Magnetic moments of Eu6Pt13Al4 (Im-3m)

The starting structure is that of Y6Pt13Al4 (Im-3m), with Y replaced by Eu.

Method
VASP relaxed the atoms and the lattice in PBE+U, with PBE PAW potentials (Al, Eu, Pt), a 520 eV cutoff, Gaussian smearing of 0.1 eV, U = 6 eV on Eu f and 4×4×4 k-points along the computed cell's own vectors. The spins are collinear and spin–orbit coupling is left out, so no moment has an orbital part. An atom's moment is the part within a sphere round it, so the atoms' moments needn't add up to the cell's. In a test, a search of spin orders like the one below ended with antiparallel spins for three in four known antiferromagnets, and with parallel ones for seven in eight ferromagnets.

Computing times, on virtual CPUs of a shared server
Method | k-points | Work | Runs | Total CPU time
PBE+U (VASP) | 4×4×4 | 1 cell of 23 atoms, relaxed | 4 | 38 h
A total includes any relaxation, mostly from another method's geometry, and further runs for band edges, spin states, other properties or references, whose cells and meshes can differ.

The PBE+U formation energy is against the pure elements, each relaxed by the same method, and has no fitted corrections. In a test on known compounds, such values lay typically 0.05 eV per atom from measured enthalpies, and over 0.18 in one case of ten. It doesn't show whether the crystal is stable against other compounds.

Structure
The crystal is cubic, Im-3m (No. 229), with a = 9.724 Å. These and the sites are of the conventional cell, and the computed one has 23 atoms.

Element | Site | Position | Spin moment in PBE+U (μB)
Al | 8c | 1/4, 1/4, 1/4 | 0.00
Eu | 12e | 0, 0, 0.2995 | 6.69
Pt | 24h | 0, 0.3206, 0.3206 | −0.02
Pt | 2a | 0, 0, 0 | −0.08

Results
Property | Method and value
Net spin moment of the 23-atom cell | PBE+U gives 42.13 μB
Formation energy | PBE+U gives −0.907 eV/atom
Volume | PBE+U gives 19.99 Å³ per atom

In PBE+U the state given has parallel spins, and no gap or one of under 0.1 eV. Its spins started with sizes of 7 μB on Eu. The crystal was first relaxed from a start with parallel spins, and two other patterns of signs were then tried at that geometry. The first state is the one given. The nearest other had antiparallel spins that don't cancel, with a net moment of 28.09 μB for this cell, and lay 3 meV per atom of Eu above it. So small a difference leaves the true order open. The relaxation kept the symmetry of the atoms and their starting spins. Any distortions of under 0.02 Å were then averaged out.